SrZrS2F2 (P4mm)

SrZrS2F2 was modelled from EuZrS2F2 (P4mm; itself made from TbSF by substitution) by replacing Eu by Sr.

Method
PBEsol: plane-wave DFT (VASP), gave the structure
SevenNet-0: machine-learned potential, relaxed for itself

Computing times, on virtual CPUs of a shared server
Method | k-points | One run
PBEsol (VASP) | 10×10×5 | 1.8 min on 2 CPUs
SevenNet-0 | n/a | under 1 s on 1 CPU
One run is the wall time to compute the 6-atom cell from scratch, at fixed geometry with those k-points, plus any analysis of its bands, orbitals and charges, which differs between methods.

A machine-learned potential finds that this structure, once disturbed, distorts and gains at least 62 meV per atom. The formation energy's elemental references include the S8 molecule.

Structure
Tetragonal, P4mm (No. 99), with a = 3.706 Å, c = 6.951 Å
F 2c (0, 1/2, 0.973)
S 1b (1/2, 1/2, 0.651), 1a (0, 0, 0.404)
Zr 1a (0, 0, 0.770)
Sr 1b (1/2, 1/2, 0.229)

Stability
At 0 K, SevenNet-0 finds it unstable, with imaginary vibration in a supercell of 48 atoms (down to 106i cm⁻¹).

Properties
Property | PBEsol | SevenNet-0
Band gap (eV) | 0.03 | n/a
Formation energy (eV/atom) | −2.583 | −2.485
Volume per atom (Å³) | 15.91 | 16.73
Bulk modulus (GPa) | n/a | 100

The PBEsol gap is so narrow that the bands may be crossed or inverted.